Relaxed structures: In2O3

The amount of Li in In2O3 was varied, by putting it in place of one In atom in cells of 70, 40 and 10 atoms. In each cell the atoms and the lattice relaxed.

In2O3 (R-3c), relaxed in HISS (our DFT code):
{"group": "R-3c", "cell": {"a": 5.454, "c": 14.476}, "sites": [["In", "12c", 0, 0, 0.1432], ["O", "18e", 0, 0.2975, 0.75]]}

Li substituting for In in In2O3 (R-3c), 3.57% Li, spin-polarized, relaxed in r2SCAN (our DFT code):
{"group": "R3", "cell": {"a": 14.564, "c": 14.538}, "sites": [["In", "3a", 0, 0, 0.1516], ["In", "3a", 0, 0, 0.642], ["In", "3a", 0, 0, 0.8569], ["In", "9b", 0.0462, 0.2327, 0.3104], ["In", "9b", 0.0472, 0.2376, 0.0239], ["In", "9b", 0.0478, 0.2393, 0.5234], ["In", "9b", 0.048, 0.2379, 0.8094], ["In", "9b", 0.1391, 0.7127, 0.856], ["In", "9b", 0.1432, 0.7141, 0.643], ["In", "9b", 0.1434, 0.7155, 0.3565], ["In", "9b", 0.1453, 0.7136, 0.1412], ["Li", "3a", 0, 0, 0.3739], ["O", "9b", 0.0065, 0.3243, 0.9169], ["O", "9b", 0.0143, 0.6705, 0.7491], ["O", "9b", 0.0306, 0.5645, 0.9163], ["O", "9b", 0.0377, 0.8902, 0.0841], ["O", "9b", 0.0416, 0.9146, 0.7496], ["O", "9b", 0.054, 0.5617, 0.5829], ["O", "9b", 0.0581, 0.5873, 0.2499], ["O", "9b", 0.0646, 0.9116, 0.4169], ["O", "9b", 0.1317, 0.3656, 0.4166], ["O", "9b", 0.1323, 0.0476, 0.2474], ["O", "9b", 0.1368, 0.3906, 0.0836], ["O", "9b", 0.1482, 0.0371, 0.9163], ["O", "9b", 0.1534, 0.0625, 0.5832], ["O", "9b", 0.1588, 0.3852, 0.7487]]}

Li substituting for In in In2O3 (R-3c), 3.57% Li, spin-polarized, relaxed in PBEsol (our DFT code):
{"group": "R3", "cell": {"a": 14.569, "c": 14.525}, "sites": [["In", "3a", 0, 0, 0.1509], ["In", "3a", 0, 0, 0.6418], ["In", "3a", 0, 0, 0.8572], ["In", "9b", 0.0461, 0.2319, 0.3103], ["In", "9b", 0.0472, 0.2378, 0.0242], ["In", "9b", 0.0478, 0.239, 0.5238], ["In", "9b", 0.048, 0.2381, 0.809], ["In", "9b", 0.1401, 0.7129, 0.8563], ["In", "9b", 0.1431, 0.714, 0.6425], ["In", "9b", 0.1432, 0.7154, 0.3569], ["In", "9b", 0.1452, 0.7129, 0.1409], ["Li", "3a", 0, 0, 0.3702], ["O", "9b", 0.0068, 0.3246, 0.9169], ["O", "9b", 0.0148, 0.6707, 0.7494], ["O", "9b", 0.0306, 0.5646, 0.9163], ["O", "9b", 0.0373, 0.8898, 0.0834], ["O", "9b", 0.0415, 0.9148, 0.7497], ["O", "9b", 0.0538, 0.5613, 0.5827], ["O", "9b", 0.058, 0.5875, 0.2504], ["O", "9b", 0.0658, 0.9125, 0.4183], ["O", "9b", 0.1311, 0.047, 0.2474], ["O", "9b", 0.1314, 0.3654, 0.4165], ["O", "9b", 0.1371, 0.3907, 0.0835], ["O", "9b", 0.1484, 0.0368, 0.9161], ["O", "9b", 0.1538, 0.0632, 0.5837], ["O", "9b", 0.159, 0.3852, 0.7484]]}

Li substituting for In in In2O3 (R-3c), 3.57% Li, spin-polarized, relaxed in HISS (our DFT code):
{"group": "R3", "cell": {"a": 14.399, "c": 14.533}, "sites": [["In", "3a", 0, 0, 0.1434], ["In", "3a", 0, 0, 0.3566], ["In", "3a", 0, 0, 0.8529], ["In", "9b", 0.0466, 0.809, 0.0235], ["In", "9b", 0.0477, 0.8098, 0.8108], ["In", "9b", 0.0486, 0.8089, 0.3084], ["In", "9b", 0.0514, 0.8112, 0.5202], ["In", "9b", 0.1414, 0.4269, 0.14], ["In", "9b", 0.1423, 0.4287, 0.857], ["In", "9b", 0.1432, 0.4294, 0.6435], ["In", "9b", 0.1444, 0.4352, 0.3574], ["Li", "3a", 0, 0, 0.6671], ["O", "9b", 0.0029, 0.6805, 0.9157], ["O", "9b", 0.0164, 0.3429, 0.7496], ["O", "9b", 0.0276, 0.4645, 0.9158], ["O", "9b", 0.0383, 0.1489, 0.0851], ["O", "9b", 0.0441, 0.1297, 0.7543], ["O", "9b", 0.0504, 0.4907, 0.586], ["O", "9b", 0.0574, 0.47, 0.2488], ["O", "9b", 0.0625, 0.1542, 0.4146], ["O", "9b", 0.1278, 0.0853, 0.2504], ["O", "9b", 0.1349, 0.767, 0.4141], ["O", "9b", 0.1367, 0.7449, 0.0829], ["O", "9b", 0.1478, 0.1106, 0.9184], ["O", "9b", 0.1495, 0.0889, 0.5795], ["O", "9b", 0.1585, 0.7722, 0.7509]]}

Li substituting for In in In2O3 (R-3c), 6.25% Li, spin-polarized, relaxed in r2SCAN (our DFT code):
{"group": "R3", "cell": {"a": 10.983, "c": 14.57}, "sites": [["In", "3a", 0, 0, 0.1418], ["In", "3a", 0, 0, 0.3566], ["In", "3a", 0, 0, 0.8474], ["In", "9b", 0.0024, 0.5009, 0.644], ["In", "9b", 0.0041, 0.5007, 0.1449], ["In", "9b", 0.0087, 0.5052, 0.3571], ["In", "9b", 0.1666, 0.3335, 0.1921], ["Li", "3a", 0, 0, 0.6325], ["O", "9b", 0.0003, 0.6491, 0.2512], ["O", "9b", 0.002, 0.353, 0.7499], ["O", "9b", 0.0155, 0.8302, 0.084], ["O", "9b", 0.0196, 0.1879, 0.583], ["O", "9b", 0.1491, 0.0015, 0.2503], ["O", "9b", 0.1558, 0.1472, 0.751], ["O", "9b", 0.1676, 0.6863, 0.0837], ["O", "9b", 0.1692, 0.4841, 0.5827]]}

Li substituting for In in In2O3 (R-3c), 6.25% Li, spin-polarized, relaxed in PBEsol (our DFT code):
{"group": "R3", "cell": {"a": 10.996, "c": 14.528}, "sites": [["In", "3a", 0, 0, 0.1412], ["In", "3a", 0, 0, 0.3572], ["In", "3a", 0, 0, 0.8483], ["In", "9b", 0.0025, 0.5008, 0.6434], ["In", "9b", 0.004, 0.5008, 0.1445], ["In", "9b", 0.0085, 0.5052, 0.3572], ["In", "9b", 0.1663, 0.3341, 0.1927], ["Li", "3a", 0, 0, 0.6328], ["O", "9b", 0.0004, 0.6491, 0.2512], ["O", "9b", 0.002, 0.3531, 0.7498], ["O", "9b", 0.016, 0.8301, 0.0841], ["O", "9b", 0.0203, 0.1871, 0.5828], ["O", "9b", 0.1486, 0.0014, 0.2502], ["O", "9b", 0.155, 0.147, 0.751], ["O", "9b", 0.1679, 0.687, 0.0837], ["O", "9b", 0.1693, 0.4837, 0.583]]}

Li substituting for In in In2O3 (R-3c), 6.25% Li, spin-polarized, relaxed in HSE06 (our DFT code):
{"group": "R3", "cell": {"a": 10.95, "c": 14.669}, "sites": [["In", "3a", 0, 0, 0.1424], ["In", "3a", 0, 0, 0.356], ["In", "3a", 0, 0, 0.8532], ["In", "9b", 0.001, 0.4993, 0.6424], ["In", "9b", 0.0014, 0.5028, 0.8541], ["In", "9b", 0.0054, 0.5063, 0.3576], ["In", "9b", 0.1661, 0.8311, 0.4745], ["Li", "3a", 0, 0, 0.6677], ["O", "9b", 0.0003, 0.3498, 0.7481], ["O", "9b", 0.0005, 0.1492, 0.249], ["O", "9b", 0.001, 0.6502, 0.2508], ["O", "9b", 0.0011, 0.8511, 0.754], ["O", "9b", 0.018, 0.1848, 0.5801], ["O", "9b", 0.0182, 0.8335, 0.0826], ["O", "9b", 0.166, 0.4773, 0.5844], ["O", "9b", 0.1674, 0.6858, 0.0825]]}

Li substituting for In in In2O3 (R-3c), 25% Li, spin-polarized, relaxed in r2SCAN (our DFT code):
10
Lattice="2.7323 4.7324 0 5.4645 0 0 -2.7323 -1.5775 -4.7836" pbc="T T T"
In 2.732 1.577 -4.419
O 1.656 -0.038 -3.574
O 4.669 1.453 -3.574
O 1.872 3.318 -3.574
In 5.465 3.155 -2.679
In 0 0 -2.123
O 3.555 -0.176 -1.176
O 0.803 1.742 -1.176
O 3.839 3.166 -1.176
Li 2.732 1.577 -0.447

Li substituting for In in In2O3 (R-3c), 25% Li, spin-polarized, relaxed in PBEsol (our DFT code):
10
Lattice="2.7234 4.7171 0 5.4468 0 0 -2.7234 -1.5724 -4.7921" pbc="T T T"
In 2.723 1.572 -4.457
O 1.628 -0.011 -3.583
O 4.642 1.416 -3.583
O 1.899 3.312 -3.583
In 5.447 3.145 -2.708
In 0 0 -2.1
O 3.536 -0.174 -1.188
O 0.805 1.742 -1.188
O 3.829 3.15 -1.188
Li 2.723 1.572 -0.381

Li substituting for In in In2O3 (R-3c), 25% Li, spin-polarized, relaxed in LDA (Quantum ESPRESSO):
10
Lattice="2.6891 4.6577 0 5.3783 0 0 -2.6891 -1.5526 -4.7121" pbc="T T T"
In 2.689 1.553 -4.381
O 1.598 -0.013 -3.531
O 4.59 1.39 -3.531
O 1.879 3.28 -3.531
In 5.378 3.105 -2.672
In 0 0 -2.049
O 3.481 -0.16 -1.168
O 0.81 1.723 -1.168
O 3.776 3.095 -1.168
Li 2.689 1.553 -0.363

Li substituting for In in In2O3 (R-3c), 25% Li, spin-polarized, relaxed in HISS (our DFT code):
10
Lattice="2.7084 4.691 0 5.4167 0 0 -2.7084 -1.5637 -4.9512" pbc="T T T"
In 2.708 1.564 -4.568
O 1.658 0.017 -3.673
O 4.573 1.427 -3.673
O 1.894 3.246 -3.673
In 5.417 3.127 -2.917
In 0 0 -2.36
O 3.58 -0.224 -1.222
O 0.724 1.702 -1.222
O 3.82 3.213 -1.222
Li 2.708 1.564 -0.228

Li substituting for In in In2O3 (R-3c), 25% Li, spin-polarized, relaxed in HSE06 (our DFT code):
10
Lattice="2.7137 4.7002 0 5.4273 0 0 -2.7137 -1.5667 -5.0065" pbc="T T T"
In 2.714 1.567 -4.602
O 1.626 0.003 -3.748
O 4.612 1.407 -3.748
O 1.903 3.291 -3.748
In 5.427 3.133 -2.968
In 0 0 -2.332
O 3.525 -0.267 -1.261
O 0.72 1.781 -1.261
O 3.896 3.186 -1.261
Li 2.714 1.567 -0.101
